Relaxed structures: Ag2S

In Ag2S, one Ag atom in 16 (6-fold site) was replaced by Mg or Cu. All runs used one cell of 24 atoms, in which the atoms and the lattice relaxed.

Ag2S (Cmcm), relaxed in r2SCAN+rVV10 (our DFT code):
{"group": "Cmcm", "cell": {"a": 4.787, "b": 6.895, "c": 7.049}, "sites": [["Ag", "4a", 0, 0, 0], ["Ag", "4c", 0, 0.3695, 0.25], ["S", "4c", 0, 0.2423, 0.75]]}

Ag2S (Cmcm), relaxed in r2SCAN50 (our DFT code):
{"group": "Cmcm", "cell": {"a": 4.73, "b": 7.03, "c": 7.664}, "sites": [["Ag", "4a", 0, 0, 0], ["Ag", "4c", 0, 0.4117, 0.25], ["S", "4c", 0, 0.2089, 0.75]]}

Cu substituting for Ag (6-fold site) in Ag2S (Cmcm), 1 in 16, relaxed in r2SCAN (our DFT code):
{"group": "C2/m", "cell": {"a": 13.977, "b": 9.505, "c": 9.836, "beta": 132.07}, "sites": [["Ag", "2d", 0, 0.5, 0.5], ["Ag", "4f", 0.25, 0.25, 0.5], ["Ag", "4g", 0, 0.2463, 0], ["Ag", "4i", 0.1697, 0.5, 0.2428], ["Ag", "4i", 0.1798, 0, 0.2481], ["Ag", "4i", 0.237, 0, 0.98], ["Ag", "8j", 0.0579, 0.2498, 0.7216], ["Cu", "2c", 0, 0, 0.5], ["S", "4i", 0.0037, 0, 0.7231], ["S", "4i", 0.0295, 0.5, 0.7716], ["S", "8j", 0.2316, 0.2495, 0.2391]]}

Cu substituting for Ag (6-fold site) in Ag2S (Cmcm), 1 in 16, relaxed in PBEsol (our DFT code):
{"group": "C2/m", "cell": {"a": 14.123, "b": 9.215, "c": 9.899, "beta": 133.54}, "sites": [["Ag", "2d", 0, 0.5, 0.5], ["Ag", "4f", 0.25, 0.25, 0.5], ["Ag", "4g", 0, 0.2478, 0], ["Ag", "4i", 0.1627, 0, 0.2516], ["Ag", "4i", 0.1743, 0.5, 0.2505], ["Ag", "4i", 0.2484, 0, 0.9827], ["Ag", "8j", 0.0736, 0.2521, 0.7352], ["Cu", "2c", 0, 0, 0.5], ["S", "4i", 0.0142, 0, 0.7312], ["S", "4i", 0.019, 0.5, 0.7594], ["S", "8j", 0.2314, 0.2465, 0.243]]}

Cu substituting for Ag (6-fold site) in Ag2S (Cmcm), 1 in 16, relaxed in r2SCAN+rVV10 (our DFT code):
{"group": "C2/m", "cell": {"a": 13.748, "b": 9.607, "c": 9.481, "beta": 132.91}, "sites": [["Ag", "2d", 0, 0.5, 0.5], ["Ag", "4f", 0.25, 0.25, 0.5], ["Ag", "4g", 0, 0.2493, 0], ["Ag", "4i", 0.1912, 0, 0.2548], ["Ag", "4i", 0.1951, 0.5, 0.2626], ["Ag", "4i", 0.2397, 0, 0.984], ["Ag", "8j", 0.0484, 0.2508, 0.7249], ["Cu", "2c", 0, 0, 0.5], ["S", "4i", 0.0037, 0, 0.2759], ["S", "4i", 0.0163, 0.5, 0.7712], ["S", "8j", 0.2401, 0.247, 0.2358]]}

Cu substituting for Ag (6-fold site) in Ag2S (Cmcm), 1 in 16, relaxed in r2SCAN50 (our DFT code):
{"group": "C2/m", "cell": {"a": 14.086, "b": 9.458, "c": 10.192, "beta": 131.93}, "sites": [["Ag", "2d", 0, 0.5, 0.5], ["Ag", "4f", 0.25, 0.25, 0.5], ["Ag", "4g", 0, 0.2489, 0], ["Ag", "4i", 0.164, 0, 0.2516], ["Ag", "4i", 0.1681, 0.5, 0.2482], ["Ag", "4i", 0.2455, 0, 0.9873], ["Ag", "8j", 0.0794, 0.2513, 0.7437], ["Cu", "2c", 0, 0, 0.5], ["S", "4i", 0.0171, 0, 0.7296], ["S", "4i", 0.0261, 0.5, 0.7595], ["S", "8j", 0.2263, 0.248, 0.2443]]}

Cu substituting for Ag (6-fold site) in Ag2S (Cmcm), 1 in 16, relaxed in HSE06 (our DFT code) (doubtful: it relaxed to a cell whose proportions differ from the given one's by over 8%):
{"group": "C2/m", "cell": {"a": 14.578, "b": 9.276, "c": 10.588, "beta": 131.86}, "sites": [["Ag", "2d", 0, 0.5, 0.5], ["Ag", "4f", 0.25, 0.25, 0.5], ["Ag", "4g", 0, 0.2476, 0], ["Ag", "4i", 0.1443, 0, 0.2527], ["Ag", "4i", 0.149, 0.5, 0.247], ["Ag", "4i", 0.2465, 0, 0.9864], ["Ag", "8j", 0.0979, 0.2517, 0.7413], ["Cu", "2c", 0, 0, 0.5], ["S", "4i", 0.0299, 0, 0.7309], ["S", "4i", 0.0382, 0.5, 0.759], ["S", "8j", 0.2145, 0.2479, 0.2454]]}

Cu substituting for Ag (6-fold site) in Ag2S (Cmcm), 1 in 16, relaxed in LDA (CP2K):
{"group": "C2/m", "cell": {"a": 13.491, "b": 9.428, "c": 9.209, "beta": 132.18}, "sites": [["Ag", "2d", 0, 0.5, 0.5], ["Ag", "4f", 0.25, 0.25, 0.5], ["Ag", "4g", 0, 0.2488, 0], ["Ag", "4i", 0.1831, 0.5, 0.2541], ["Ag", "4i", 0.1969, 0, 0.257], ["Ag", "4i", 0.2307, 0, 0.9718], ["Ag", "8j", 0.0422, 0.2486, 0.7123], ["Cu", "2c", 0, 0, 0.5], ["S", "4i", 0.0117, 0, 0.2784], ["S", "4i", 0.0268, 0.5, 0.7846], ["S", "8j", 0.2402, 0.249, 0.2312]]}
